Computed properties of TiReS2Se2 (P-6m2)

TiReS2Se2 was derived from MoReS2Se2 (P-6m2; itself made from MoS2 by substitution) by replacing Mo by Ti.

How was it computed?
VASP relaxed the cell in PBE+D3(BJ), with PBE PAW potentials (S, Ti_sv, Se, Re), a 450 eV cutoff, Gaussian smearing of 0.1 eV.

Computing times, on virtual CPUs of a shared server
Method | k-points | One run
PBE+D3(BJ) (VASP) | 14×14×3 | not given
r2SCAN (GPAW) | 14×14×3 | 4.4 min on 2 CPUs
One run is the wall time to compute the 6-atom cell from scratch, at fixed geometry with those k-points, plus any analysis of its bands, orbitals and charges, which differs between methods.

A machine-learned potential finds that this structure, once disturbed, distorts and gains at least 17 meV per atom. The density of states is a broadened average over interpolated bands, and can be 20% or more from the value at the Fermi level itself. The formation energy's elemental references include the S8 molecule.

Where are the atoms?
Hexagonal, P-6m2 (No. 187), with a = 3.329 Å, c = 11.980 Å
S 2h (1/3, 2/3, 0.1205)
Se 2i (2/3, 1/3, 0.3626)
Ti 1d (1/3, 2/3, 1/2)
Re 1e (2/3, 1/3, 0)

What does the calculation predict?
Property | PBE+D3(BJ)
Formation energy (eV/atom) | −0.674
Volume per atom (Å³) | 19.16
Density of states at E_F (states/eV per atom) | 0.57

It has no band gap in PBE+D3(BJ), and the states at the Fermi level are mainly Re d and Ti d.